Crystal record: LaAgTe2 (P212121)

This crystal was built from YAgSe2 (P212121) by replacing Se by Te, then replacing Y by La.

Structure relaxed by HSE06 in a DFT program. Relaxed separately: r2SCAN, the machine-learned potential MACE-MPA-0+D3(BJ) and the hybrid HISS.

Computing times, on virtual CPUs of a shared AMD EPYC server
Method | k-points | One run
HSE06 | 4×2×1 | 2.1 min on 2 CPUs
r2SCAN | 6×4×2 | 2.1 min on 2 CPUs
HISS | 4×2×1 | 3.2 min on 2 CPUs
MACE-MPA-0+D3(BJ) | n/a | under 1 s on 1 CPU
One run is the wall time to compute the 16-atom cell from scratch, at fixed geometry with those k-points, plus any analysis of its bands, orbitals and charges, which differs between methods. Semilocal runs correct the energies, forces and stresses of HSE06 and HISS for a coarse k-mesh, and a single run's time leaves them out.

Spin-orbit coupling is left out of the properties listed below, though the crystal holds Te. HISS is a doubly range-separated hybrid on PBE, with exact exchange only at middle range. The HSE06 k-mesh is coarse, which can put its gap about 0.05 eV off.

{"space_group": "P212121 (No. 19)", "abc_angstrom": [4.877, 7.237, 15.042], "angles": [90, 90, 90], "sites": [["Te", "4a", 0.2675, 0.3981, 0.2242], ["Te", "4a", 0.2352, 0.0186, 0.5223], ["La", "4a", 0.7739, 0.194, 0.1223], ["Ag", "4a", 0.0006, 0.1984, 0.3654]]}

La has 6 Te at 3.15 to 3.29 Å; Ag has 4 Te at 2.87 to 2.95 Å.

Property | HSE06 | r2SCAN | MACE-MPA-0+D3(BJ) | HISS
Band gap (eV) | 1.67 | 1.41 | n/a | 1.85
Formation energy (eV/atom) | −1.203 | −1.178 | −0.971 | n/a
Volume per atom (Å³) | 33.18 | 33.21 | 31.33 | 33.32
Bulk modulus (GPa) | n/a | n/a | 38 | n/a
Harmonic-mean electron mass (m_e) | n/a | 0.750 | n/a | 0.556
Harmonic-mean hole mass (m_e) | n/a | 0.56 | n/a | 0.49

In HSE06 the gap is direct.

At 0 K, HSE06 finds no imaginary vibration at the zone centre.